Relaxed structures: CsAu

Hydrostatic pressure was applied to CsAu. The atoms and the lattice relaxed at each pressure.

CsAu (Pm-3m), at 1 GPa, relaxed in r2SCAN (VASP):
{"group": "Pm-3m", "cell": {"a": 4.195}, "sites": [["Au", "1b", 0.5, 0.5, 0.5], ["Cs", "1a", 0, 0, 0]]}

CsAu (Pm-3m), at 1 GPa, relaxed in PBEsol (VASP):
{"group": "Pm-3m", "cell": {"a": 4.093}, "sites": [["Au", "1b", 0.5, 0.5, 0.5], ["Cs", "1a", 0, 0, 0]]}

CsAu (Pm-3m), at 1 GPa, relaxed in PBE (GPAW):
{"group": "Pm-3m", "cell": {"a": 4.267}, "sites": [["Au", "1b", 0.5, 0.5, 0.5], ["Cs", "1a", 0, 0, 0]]}
